Crystal record: Cs3TaSe4 (I-42m)

Cs3TaSe4 was modelled from Cs3TaO4 (I-42m) by replacing O by Se.

How was it computed?
We optimised the atoms and lattice with plane-wave HSE06 in VASP, keeping the symmetry. For comparison we relaxed it with r2SCAN (VASP) and the machine-learned potential MACE-MPA-0.

Computing times, on virtual CPUs of a shared Intel Xeon server
Method | k-points | One run
HSE06 (VASP) | 2×2×2 | 6.8 min on 4 CPUs
r2SCAN (VASP) | 5×5×5 | 6.1 min on 2 CPUs
rSCAN (VASP) | 5×5×5 | 4.1 min on 4 CPUs
MN15-L (VASP) | 5×5×5 | 39 min on 2 CPUs
DD-RSH-CAM (VASP) | 3×3×3 | 8.1 min on 12 CPUs
MACE-MPA-0 | n/a | under 1 s on 1 CPU
One run is the wall time to compute the 8-atom cell from scratch, at fixed geometry with those k-points, plus any analysis of its bands, orbitals and charges, which differs between methods. One run of DD-RSH-CAM (VASP) leaves out the run for its permittivity. Semilocal runs correct the energies, forces and stresses of HSE06 (VASP) for a coarse k-mesh, and a single run's time leaves them out.

A machine-learned potential finds that this structure, once disturbed, distorts and gains at least 80 meV per atom. The HSE06 k-mesh is coarse, which can put its gap about 0.05 eV off.

Where are the atoms?
data_Cs3TaSe4
_symmetry_space_group_name_H-M 'I-42m'
_symmetry_Int_Tables_number 121
_cell_length_a 7.626
_cell_length_b 7.626
_cell_length_c 14.132
_cell_angle_alpha 90
_cell_angle_beta 90
_cell_angle_gamma 90
loop_
_atom_site_label
_atom_site_fract_x
_atom_site_fract_y
_atom_site_fract_z
Se1 0.3172 0.3172 0.0964
Cs1 0 0 0
Cs2 0 0.5 0.25
Ta1 0 0 0.5

Cs has 4 Se at 3.54 to 3.68 Å; Ta has 4 Se at 2.40 Å.

What does the calculation predict?
Property | HSE06 | r2SCAN | MACE-MPA-0
Band gap (eV) | 3.15 | 2.60 | n/a
Formation energy (eV/atom) | −1.217 | −1.271 | −1.078
Volume per atom (Å³) | 51.37 | 51.42 | 49.47
Harmonic-mean electron mass (m_e) | 0.855 | 0.939 | n/a
Harmonic-mean hole mass (m_e) | 2.26 | 2.34 | n/a
Highest TO phonon at Γ (cm⁻¹) | n/a | n/a | 265

In HSE06 the gap is direct; the valence edge is mainly Se p. The hybrid DD-RSH-CAM in the program VASP disagrees on the band gap, giving 4.43 eV. Local-orbital LDA in the program SIESTA disagrees on the harmonic-mean hole mass, giving 1.54 m_e.

What is known of its stability?
At 0 K, PBEsol in the program VASP finds a vibration that is very soft or unstable.